Relaxed structures: BaPtP

One point defect at a time was put into BaPtP: Pt-on-P antisite; C interstitial. The perfect cell has 24 atoms. Its lattice was held, and the atoms relaxed.

A neutral Pt-on-P antisite in BaPtP (P213), 24-atom cell, relaxed in PBE (VASP):
{"group": "R3", "cell": {"a": 9.328, "c": 22.849}, "sites": [["Ba", "3a", 0, 0, 0.43], ["Ba", "3a", 0, 0, 0.9315], ["Ba", "9b", 0.0054, 0.2574, 0.1886], ["Ba", "9b", 0.0147, 0.2535, 0.6913], ["P", "3a", 0, 0, 0.2898], ["P", "9b", 0.0522, 0.7793, 0.5718], ["P", "9b", 0.0581, 0.6082, 0.733], ["Pt", "3a", 0, 0, 0.0733], ["Pt", "3a", 0, 0, 0.5789], ["Pt", "3a", 0, 0, 0.7928], ["Pt", "9b", 0.0708, 0.7086, 0.4759], ["Pt", "9b", 0.1042, 0.7034, 0.9739]]}

A neutral C interstitial in BaPtP (P213), 24-atom cell, relaxed in PBE (VASP):
25
Lattice="6.5959 0 6.5959 0 6.5959 6.5959 -6.5959 0 6.5959" pbc="T T T"
P -0.625 0.76 3.82
Pt 0.94 2.434 4.341
Ba -2.415 2.553 5.64
P 0.5 3.935 6.094
Ba 0.885 0.998 7.476
Pt 2.262 4.403 7.579
Ba -5.727 0.851 7.662
Pt 4.263 1.086 8.837
Pt -2.379 1.066 8.96
Ba -0.94 4.277 9.068
P 2.789 2.858 9.266
P -3.882 2.778 9.462
P -0.593 0.518 10.383
Pt 1.113 2.138 10.745
Ba -4.298 5.729 10.812
Ba 2.228 5.686 10.898
C -0.355 4.295 12.08
Pt -1.318 5.946 12.14
Pt 5.555 5.652 12.184
Ba -2.354 2.375 12.256
P 0.962 3.447 12.713
P 3.805 6.105 13.729
P -2.892 6.246 13.796
Pt 2.421 4.297 14.308
Ba -0.942 4.32 15.398
